CuZnAs (P63mc)

The starting structure is a calculated one from the Alexandria database (agm005689111).

Structure relaxed by r2SCAN in the program VASP. Relaxed separately: PBEsol (GPAW) and the machine-learned potential SevenNet-0.

Computing times, on virtual CPUs of a shared Intel Xeon server
Method | k-points | One run
r2SCAN (VASP) | 11×11×6 | not given
r2SCAN (GPAW) | 11×11×6 | 8.8 min on 2 CPUs
PBEsol (GPAW) | 11×11×6 | 3.7 min on 2 CPUs
revTPSS (VASP) | 11×11×6 | not given
SCAN+rVV10 (VASP) | 11×11×6 | not given
HSE06 (VASP) | 10×10×6 | not given
SevenNet-0 | n/a | under 1 s on 1 CPU
One run is the wall time to compute the 6-atom cell from scratch, at fixed geometry with those k-points, plus any analysis of its bands, orbitals and charges, which differs between methods. HSE06 (VASP) takes its exact exchange from every second k-point along each axis.

The density of states is a broadened average over interpolated bands, and can be 20% or more from the value at the Fermi level itself.

Property | r2SCAN | PBEsol | SevenNet-0
Formation energy (eV/atom) | −0.111 | −0.020 | −0.018
Volume per atom (Å³) | 17.76 | 17.55 | 18.26
Bulk modulus (GPa) | n/a | n/a | 67
Density of states at E_F (states/eV per atom) | 0.05 | 0.09 | n/a

It has no band gap in r2SCAN, and the states at the Fermi level are mainly As p and Cu d.

At 0 K, SevenNet-0 finds it unstable, with imaginary vibration at the zone centre (down to 51i cm⁻¹).

Hexagonal, P63mc (No. 186), with a = 4.151 Å, c = 7.143 Å
Cu 2a (0, 0, 0.500)
Zn 2b (1/3, 2/3, 0.119)
As 2b (1/3, 2/3, 0.459)